Trigonal Mn2Sb3V3O14 from first principles

The starting structure is that of Mn2Bi3Sb3O14 (R-3m), with Sb replaced by V, and Bi replaced by Sb.

Method
VASP relaxed the atoms and the lattice in PBE+U, with PBE PAW potentials (O, V_pv, Mn_pv, Sb), a 520 eV cutoff, Gaussian smearing of 0.05 eV, U = 3.25 eV on V d, U = 3.9 eV on Mn d and 4×4×4 k-points along the computed cell's own vectors. r2SCAN was run once at that geometry, with no U, from the same starting spins. The spins are collinear and spin–orbit coupling is left out, so no moment has an orbital part. An atom's moment is the part within a sphere round it, so the atoms' moments needn't add up to the cell's. In a test, such moments on V to Ni lay typically 0.2 to 0.4 μB from measured ordered moments. In a test, a search of spin orders like the one below ended with antiparallel spins for three in four known antiferromagnets, and with parallel ones for seven in eight ferromagnets.

Computing times, on virtual CPUs of a shared server
Method | k-points | Work | Runs | Total CPU time
PBE+U (VASP) | 4×4×4 | 1 cell of 22 atoms, relaxed | 5 | 3 h
r2SCAN (VASP) | 4×4×4 | 1 cell of 22 atoms, fixed geometry | 1 | 42 min
A total includes any relaxation, mostly from another method's geometry, and further runs for band edges, spin states, other properties or references, whose cells and meshes can differ.

A machine-learned potential finds that the relaxed structure, once disturbed, distorts and gains about 66 meV per atom or more. In a metal, r2SCAN tends to overstate moments. The PBE+U formation energy is against the pure elements, each relaxed by the same method but with no U on V or Mn. It includes the fitted corrections of Wang et al. (2021) that the Materials Project uses: −0.687 eV for each O, −1.700 eV for each V and −1.668 eV for each Mn. In a test on known compounds, such values lay typically 0.05 eV per atom from measured enthalpies, and over 0.18 in one case of ten. It doesn't show whether the crystal is stable against other compounds.

Structure
The crystal is trigonal (R-3m). Its 22-atom cell in POSCAR format:
Mn2Sb3V3O14
1.0
3.587 2.0709 5.7105
-3.587 2.0709 5.7105
0 -4.1419 5.7105
O V Mn Sb
14 3 2 3
Direct
0.3805 0.3805 0.3805
0.6195 0.6195 0.6195
0.3276 0.9303 0.3276
0.3276 0.3276 0.9303
0.9303 0.3276 0.3276
0.6724 0.0697 0.6724
0.6724 0.6724 0.0697
0.0697 0.6724 0.6724
0.9222 0.3247 0.9222
0.9222 0.9222 0.3247
0.3247 0.9222 0.9222
0.0778 0.6753 0.0778
0.0778 0.0778 0.6753
0.6753 0.0778 0.0778
0 0.5 0
0 0 0.5
0.5 0 0
0 0 0
0.5 0.5 0.5
0.5 0 0.5
0.5 0.5 0
0 0.5 0.5

Spin moments in μB, in the same order of atoms:
PBE+U: −0.05 −0.05 −0.08 −0.08 −0.08 −0.08 −0.08 −0.08 −0.10 −0.10 −0.10 −0.10 −0.10 −0.10 1.01 1.01 1.01 3.23 4.60 −0.02 −0.02 −0.02
r2SCAN: −0.02 −0.02 −0.06 −0.06 −0.06 −0.06 −0.06 −0.06 −0.06 −0.06 −0.06 −0.06 −0.06 −0.06 0.92 0.92 0.92 3.04 4.49 0.00 0.00 0.00

Results
Net spin moment of the 22-atom cell: PBE+U gives 10.00 μB, r2SCAN gives 9.99 μB
Formation energy: PBE+U gives −2.020 eV/atom
Volume: PBE+U gives 11.57 Å³ per atom

In PBE+U the state given has parallel spins, and no gap or one of under 0.1 eV. Its spins started with sizes of 3 μB on V and 5 μB on Mn. The crystal was first relaxed from a start with parallel spins, and two other patterns of signs were then tried at that geometry. The first state is the one given. The nearest other had antiparallel spins that don't cancel, with a net moment of 7.60 μB for this cell, and lay 68 meV per atom of Mn or V above it. An order that wasn't tried may lie lower. The relaxation kept the symmetry of the atoms and their starting spins. Any distortions of under 0.02 Å were then averaged out.